Relaxed structures: Zr2InN

The amount of P in Zr2InN was varied, by putting it in place of one N atom in cells of 32 and 16 atoms. In each cell the atoms and the lattice relaxed.

Zr2InN (P63/mmc), relaxed in TPSS (VASP):
{"group": "P6_3/mmc", "cell": {"a": 3.284, "c": 14.929}, "sites": [["In", "2c", "1/3", "2/3", 0.25], ["N", "2a", 0, 0, 0], ["Zr", "4f", "1/3", "2/3", 0.584]]}

P substituting for N in Zr2InN (P63/mmc), 12.5% P, relaxed in r2SCAN (our DFT code):
{"group": "P-3m1", "cell": {"a": 6.676, "c": 14.91}, "sites": [["In", "2d", "1/3", "2/3", 0.7429], ["In", "6i", 0.1682, 0.3364, 0.2521], ["N", "1b", 0, 0, 0.5], ["N", "3e", 0, 0.5, 0], ["N", "3f", 0, 0.5, 0.5], ["P", "1a", 0, 0, 0], ["Zr", "2d", "1/3", "2/3", 0.0839], ["Zr", "2d", "1/3", "2/3", 0.419], ["Zr", "6i", 0.1661, 0.3322, 0.5823], ["Zr", "6i", 0.1772, 0.3544, 0.9105]]}

P substituting for N in Zr2InN (P63/mmc), 12.5% P, relaxed in PBEsol (our DFT code):
{"group": "P-3m1", "cell": {"a": 6.614, "c": 14.808}, "sites": [["In", "2d", "1/3", "2/3", 0.743], ["In", "6i", 0.1679, 0.3357, 0.2519], ["N", "1b", 0, 0, 0.5], ["N", "3e", 0, 0.5, 0], ["N", "3f", 0, 0.5, 0.5], ["P", "1a", 0, 0, 0], ["Zr", "2d", "1/3", "2/3", 0.0835], ["Zr", "2d", "1/3", "2/3", 0.4188], ["Zr", "6i", 0.1662, 0.3323, 0.5822], ["Zr", "6i", 0.1772, 0.3544, 0.9108]]}

P substituting for N in Zr2InN (P63/mmc), 12.5% P, relaxed in HSE06 (our DFT code):
{"group": "P-3m1", "cell": {"a": 6.651, "c": 14.873}, "sites": [["In", "2d", "1/3", "2/3", 0.7429], ["In", "6i", 0.1679, 0.3359, 0.2521], ["N", "1b", 0, 0, 0.5], ["N", "3e", 0, 0.5, 0], ["N", "3f", 0, 0.5, 0.5], ["P", "1a", 0, 0, 0], ["Zr", "2d", "1/3", "2/3", 0.0836], ["Zr", "2d", "1/3", "2/3", 0.4197], ["Zr", "6i", 0.1661, 0.3322, 0.5817], ["Zr", "6i", 0.1772, 0.3543, 0.911]]}

P substituting for N in Zr2InN (P63/mmc), 25% P, relaxed in r2SCAN (our DFT code):
16
Lattice="3.3691 0 0 -1.6845 2.9177 0 0 0 29.9755" pbc="T T T"
P 0 0 0
Zr 1.685 0.973 1.575
In 0 1.945 4.023
Zr 1.685 0.973 6.467
N 0 0 7.672
Zr 0 1.945 8.886
In 1.685 0.973 11.327
Zr 0 1.945 13.767
N 0 0 14.988
Zr 1.685 0.973 16.209
In 0 1.945 18.648
Zr 1.685 0.973 21.09
N 0 0 22.303
Zr 0 1.945 23.508
In 1.685 0.973 25.953
Zr 0 1.945 28.401

P substituting for N in Zr2InN (P63/mmc), 25% P, relaxed in PBEsol (our DFT code):
16
Lattice="3.3354 0 0 -1.6677 2.8885 0 0 0 29.7798" pbc="T T T"
P 0 0 0
Zr 1.668 0.963 1.569
In 0 1.926 3.998
Zr 1.668 0.963 6.429
N 0 0 7.623
Zr 0 1.926 8.827
In 1.668 0.963 11.253
Zr 0 1.926 13.678
N 0 0 14.89
Zr 1.668 0.963 16.102
In 0 1.926 18.527
Zr 1.668 0.963 20.953
N 0 0 22.157
Zr 0 1.926 23.351
In 1.668 0.963 25.782
Zr 0 1.926 28.211

P substituting for N in Zr2InN (P63/mmc), 25% P, relaxed in TPSS (VASP):
16
Lattice="3.3559 0 0 -1.6779 2.9063 0 0 0 30.0599" pbc="T T T"
P 0 0 0
Zr 1.678 0.969 1.588
In 0 1.938 4.034
Zr 1.678 0.969 6.483
N 0 0 7.693
Zr 0 1.938 8.914
In 1.678 0.969 11.359
Zr 0 1.938 13.801
N 0 0 15.03
Zr 1.678 0.969 16.259
In 0 1.938 18.701
Zr 1.678 0.969 21.145
N 0 0 22.367
Zr 0 1.938 23.577
In 1.678 0.969 26.026
Zr 0 1.938 28.472

P substituting for N in Zr2InN (P63/mmc), 25% P, relaxed in HSE06 (our DFT code):
16
Lattice="3.3517 0 0 -1.6758 2.9026 0 0 0 29.96" pbc="T T T"
P 0 0 0
Zr 1.676 0.968 1.565
In 0 1.935 4.016
Zr 1.676 0.968 6.466
N 0 0 7.662
Zr 0 1.935 8.868
In 1.676 0.968 11.315
Zr 0 1.935 13.76
N 0 0 14.98
Zr 1.676 0.968 16.2
In 0 1.935 18.645
Zr 1.676 0.968 21.092
N 0 0 22.297
Zr 0 1.935 23.494
In 1.676 0.968 25.944
Zr 0 1.935 28.395
